Relaxed structures: In2Ga4PAs5

One point defect at a time was put into In2Ga4PAs5: As vacancy (site 1 of 3); In vacancy (next to 2 As and 2 P). The perfect cell has 24 atoms. Its lattice was held, and the atoms relaxed.

In2Ga4PAs5 (Pmm2), relaxed in PBEsol (VASP):
{"group": "Pmm2", "cell": {"a": 4.076, "b": 12.224, "c": 5.766}, "sites": [["As", "1c", 0.5, 0, 0.7243], ["As", "2g", 0, 0.1776, 0.2627], ["As", "2h", 0.5, 0.3286, 0.7628], ["Ga", "2g", 0, 0.3372, 0.0029], ["Ga", "2h", 0.5, 0.1703, 0.5024], ["In", "1a", 0, 0, 0.0038], ["In", "1d", 0.5, 0.5, 0.4867], ["P", "1b", 0, 0.5, 0.2238]]}

A neutral As vacancy (site 1 of 3) in In2Ga4PAs5 (Pmm2), 24-atom cell, spin-polarized, relaxed in PBEsol (VASP):
23
Lattice="-4.0762 0 -5.7658 4.0762 0 -5.7658 0 -12.2236 0" pbc="T T T"
Ga 0 -8.217 -11.465
In 0 -0.63 -10.798
P 0 -6.103 -10.282
As 0 -10.226 -9.931
Ga -2.08 -10.173 -8.563
Ga 2.08 -10.173 -8.563
As -1.968 -3.862 -7.289
As 1.968 -3.862 -7.289
As -2.275 -0.001 -7.175
As 2.275 -0.001 -7.175
As -2.047 -8.183 -7.125
As 2.047 -8.183 -7.125
In 0 -12.165 -5.892
Ga 0 -4.072 -5.782
Ga 0 -8.104 -5.74
P 0 -6.073 -4.519
As 0 -10.061 -4.253
As 0 -2.09 -4.341
In -2.024 -6.085 -2.98
In 2.024 -6.085 -2.98
Ga -2.065 -1.816 -3.028
Ga 2.065 -1.816 -3.028
Ga 0 -4.31 -0.332

A neutral In vacancy (next to 2 As and 2 P) in In2Ga4PAs5 (Pmm2), 24-atom cell, relaxed in PBEsol (VASP):
{"group": "Amm2", "cell": {"a": 12.224, "b": 8.152, "c": 11.532}, "sites": [["As", "2a", 0, 0, 0.3893], ["As", "2a", 0, 0, 0.8912], ["As", "4c", 0.3309, 0, 0.3676], ["As", "4c", 0.3559, 0, 0.8778], ["As", "8f", 0.1807, 0.2495, 0.6205], ["Ga", "4c", 0.1731, 0, 0.4985], ["Ga", "4c", 0.183, 0, 0.9949], ["Ga", "8f", 0.3454, 0.2467, 0.7483], ["In", "2b", 0.5, 0, 0.5121], ["In", "4d", 0, 0.2493, 0.7465], ["P", "4e", 0.5, 0.2298, 0.1275]]}
